Relaxed structures: ThRu2B2

Films of ThRu2B2 with (001) faces were cut to different thicknesses. Each has the bulk's composition, and bare surfaces. Indices refer to the conventional cell of the ordered crystal (Fddd). The in-plane lattice was held at the bulk's, and all atoms relaxed.

The (001) surface of ThRu2B2 (Fddd), 5.0 Å film, relaxed in r2SCAN:
10
Lattice="5.5669 0.0064 0 -1.7493 5.2849 0 0 0 17.786" pbc="T T F"
Ru 2.783 0.003 6.692
Th 1.909 2.646 7.553
B 4.127 0.851 7.856
B -0.309 4.441 7.856
Ru -0.875 2.642 8.742
Ru 0 0 9.044
B 0.566 1.798 9.93
B 3.252 3.493 9.93
Th 2.783 0.003 10.233
Ru 1.909 2.646 11.094

The (001) surface of ThRu2B2 (Fddd), 5.0 Å film, relaxed in PBEsol:
10
Lattice="5.5274 -0.0001 0 -1.7429 5.2454 0 0 0 17.786" pbc="T T F"
Ru 2.764 0 6.685
Th 1.892 2.623 7.59
B 4.093 0.842 7.848
B -0.309 4.403 7.848
Ru -0.871 2.623 8.751
Ru 0 0 9.035
B 0.563 1.78 9.938
B 3.222 3.465 9.938
Th 2.764 0 10.196
Ru 1.892 2.623 11.101

The (001) surface of ThRu2B2 (Fddd), 7.5 Å film, relaxed in r2SCAN:
15
Lattice="5.5669 0.0064 0 -1.7493 5.2849 0 0 0 20.2947" pbc="T T F"
Ru 2.783 0.003 6.713
Th 1.909 2.646 7.64
B 4.153 0.937 7.787
B -0.335 4.354 7.787
Ru -0.875 2.642 8.787
Ru 0 0 8.966
Th 2.783 0.003 10.147
B 0.475 1.669 10.147
B 3.343 3.622 10.147
Ru 1.909 2.646 11.329
Ru -0.875 2.642 11.508
B 3.238 1.597 12.508
B 0.58 3.694 12.508
Th 0 0 12.655
Ru 2.783 0.003 13.581

The (001) surface of ThRu2B2 (Fddd), 7.5 Å film, relaxed in PBEsol:
15
Lattice="5.5274 -0.0001 0 -1.7429 5.2454 0 0 0 20.2947" pbc="T T F"
Ru 2.764 0 6.719
Th 1.892 2.623 7.7
B 4.117 0.925 7.792
B -0.333 4.32 7.792
Ru -0.871 2.623 8.8
Ru 0 0 8.963
Th 2.764 0 10.147
B 0.476 1.651 10.147
B 3.308 3.595 10.147
Ru 1.892 2.623 11.332
Ru -0.871 2.623 11.495
B 3.215 1.576 12.503
B 0.57 3.669 12.503
Th 0 0 12.594
Ru 2.764 0 13.576

The (001) surface of ThRu2B2 (Fddd), 10.0 Å film, relaxed in r2SCAN:
20
Lattice="5.5669 0.0064 0 -1.7493 5.2849 0 0 0 22.8033" pbc="T T F"
Ru 2.783 0.003 6.704
Th 1.909 2.646 7.647
B 4.145 0.898 7.807
B -0.328 4.393 7.807
Ru -0.875 2.642 8.754
Ru 0 0 8.997
B 0.502 1.728 10.085
B 3.315 3.563 10.085
Th 2.783 0.003 10.216
Ru 1.909 2.646 11.305
Ru -0.875 2.642 11.498
Th 0 0 12.587
B 3.286 1.732 12.718
B 0.532 3.56 12.718
Ru 2.783 0.003 13.806
Ru 1.909 2.646 14.049
B 1.362 0.895 14.997
B 2.456 4.396 14.997
Th -0.875 2.642 15.156
Ru 0 0 16.099

The (001) surface of ThRu2B2 (Fddd), 10.0 Å film, relaxed in PBEsol:
20
Lattice="5.5274 -0.0001 0 -1.7429 5.2454 0 0 0 22.8033" pbc="T T F"
Ru 2.764 0 6.715
Th 1.892 2.623 7.706
B 4.11 0.883 7.82
B -0.325 4.363 7.82
Ru -0.871 2.623 8.771
Ru 0 0 9.006
B 0.502 1.708 10.096
B 3.282 3.537 10.096
Th 2.764 0 10.226
Ru 1.892 2.623 11.316
Ru -0.871 2.623 11.487
Th 0 0 12.578
B 3.266 1.708 12.707
B 0.519 3.537 12.707
Ru 2.764 0 13.797
Ru 1.892 2.623 14.032
B 1.346 0.883 14.983
B 2.438 4.363 14.983
Th -0.871 2.623 15.097
Ru 0 0 16.089
